Relaxed structures: ZrVAg

Films of ZrVAg were cut with (100), (110) or (101) faces. Each has the bulk's composition, and bare surfaces. Indices refer to the conventional cell of the ordered crystal (P4/nmm). The in-plane lattice was held at the bulk's, and all atoms relaxed.

The (100) surface of ZrVAg (P4/nmm), 10.7 Å film, relaxed in r2SCAN:
21
Lattice="3.0905 0 0 0 11.195 0 0 0 22.1685" pbc="T T F"
Ag 0 4.548 6.491
Zr 0 8.824 6.555
V 0 0.636 6.687
Ag 1.545 6.552 7.835
Zr 1.545 2.491 7.994
V 1.545 10.576 8.012
Ag 0 4.7 9.481
V 0 0.654 9.576
Zr 0 8.619 9.564
Zr 1.545 2.531 11.084
Ag 1.545 6.466 11.084
V 1.545 10.536 11.084
V 0 0.654 12.592
Zr 0 8.619 12.605
Ag 0 4.7 12.688
Zr 1.545 2.491 14.175
V 1.545 10.576 14.157
Ag 1.545 6.552 14.334
V 0 0.636 15.481
Zr 0 8.824 15.614
Ag 0 4.548 15.677

The (100) surface of ZrVAg (P4/nmm), 10.7 Å film, relaxed in PBEsol:
21
Lattice="3.0589 0 0 0 11.0529 0 0 0 22.1685" pbc="T T F"
Ag 0 4.515 6.54
Zr 0 8.685 6.603
V 0 0.615 6.71
Ag 1.529 6.466 7.91
Zr 1.529 2.475 8.002
V 1.529 10.437 8.045
Ag 0 4.623 9.511
V 0 0.654 9.584
Zr 0 8.511 9.577
Zr 1.529 2.509 11.084
Ag 1.529 6.39 11.084
V 1.529 10.42 11.084
V 0 0.654 12.585
Zr 0 8.511 12.591
Ag 0 4.623 12.657
V 1.529 10.437 14.123
Zr 1.529 2.475 14.167
Ag 1.529 6.466 14.259
V 0 0.615 15.458
Ag 0 4.515 15.628
Zr 0 8.685 15.565

The (110) surface of ZrVAg (P4/nmm), 8.6 Å film, relaxed in r2SCAN:
24
Lattice="11.195 0 0 0 4.3707 0 0 0 19.4831" pbc="T T F"
Zr 2.389 1.093 6.363
Zr 8.806 3.278 6.363
Ag 6.58 1.093 6.591
V 10.607 1.093 6.593
V 0.588 3.278 6.593
Ag 4.615 3.278 6.591
V 0.661 1.093 8.605
Ag 4.618 1.093 8.649
Zr 8.719 1.093 8.612
Zr 2.476 3.278 8.612
Ag 6.577 3.278 8.649
V 10.534 3.278 8.605
Ag 6.577 1.093 10.834
Ag 4.618 3.278 10.834
Zr 2.476 1.093 10.871
V 10.534 1.093 10.878
V 0.661 3.278 10.878
Zr 8.719 3.278 10.871
V 0.588 1.093 12.89
Ag 4.615 1.093 12.892
Ag 6.58 3.278 12.892
V 10.607 3.278 12.89
Zr 8.806 1.093 13.12
Zr 2.389 3.278 13.12

The (110) surface of ZrVAg (P4/nmm), 8.6 Å film, relaxed in PBEsol:
24
Lattice="11.0529 0 0 0 4.3259 0 0 0 19.4831" pbc="T T F"
Zr 2.386 1.081 6.405
Zr 8.667 3.244 6.405
Ag 6.488 1.081 6.619
V 10.457 1.081 6.627
V 0.596 3.244 6.627
Ag 4.564 3.244 6.619
V 0.649 1.081 8.622
Zr 8.592 1.081 8.625
Zr 2.461 3.244 8.625
V 10.404 3.244 8.622
Ag 4.559 1.081 8.663
Ag 6.494 3.244 8.663
Ag 6.494 1.081 10.82
Ag 4.559 3.244 10.82
Zr 2.461 1.081 10.858
V 10.404 1.081 10.861
V 0.649 3.244 10.861
Zr 8.592 3.244 10.858
V 0.596 1.081 12.856
Ag 4.564 1.081 12.864
Ag 6.488 3.244 12.864
V 10.457 3.244 12.856
Zr 8.667 1.081 13.079
Zr 2.386 3.244 13.079

The (101) surface of ZrVAg (P4/nmm), 11.8 Å film, relaxed in r2SCAN:
24
Lattice="11.6138 0 0 0 3.0905 0 0 0 23.8024" pbc="T T F"
Ag 4.309 1.545 6.53
V 10.577 0 6.738
Zr 1.909 0 7.425
Zr 8.425 1.545 7.447
Ag 5.87 0 8.326
V 11.375 1.545 8.364
Ag 3.605 1.545 9.44
V 9.741 0 9.454
Zr 1.138 0 10.436
Zr 7.551 1.545 10.382
Ag 5.049 0 11.351
V 10.559 1.545 11.384
V 8.966 0 12.418
Ag 2.863 1.545 12.452
Zr 0.361 0 13.421
Zr 6.774 1.545 13.366
V 9.785 1.545 14.349
Ag 4.306 0 14.363
V 8.15 0 15.439
Ag 2.041 1.545 15.476
Zr 11.1 0 16.356
Zr 6.002 1.545 16.377
V 8.949 1.545 17.064
Ag 3.603 0 17.273

The (101) surface of ZrVAg (P4/nmm), 11.8 Å film, relaxed in PBEsol:
24
Lattice="11.4683 0 0 0 3.0589 0 0 0 23.8024" pbc="T T F"
Ag 4.324 1.529 6.583
V 10.487 0 6.814
Zr 1.952 0 7.455
Zr 8.333 1.529 7.51
Ag 5.828 0 8.388
V 11.275 1.529 8.417
V 9.627 0 9.5
Ag 3.59 1.529 9.452
Zr 1.17 0 10.427
Zr 7.447 1.529 10.424
Ag 4.987 0 11.362
V 10.436 1.529 11.378
V 8.845 0 12.425
Ag 2.826 1.529 12.44
Zr 0.365 0 13.379
Zr 6.643 1.529 13.375
V 9.653 1.529 14.302
Ag 4.222 0 14.35
V 8.006 0 15.386
Ag 1.984 1.529 15.415
Zr 10.947 0 16.293
Zr 5.86 1.529 16.347
V 8.794 1.529 16.989
Ag 3.488 0 17.22
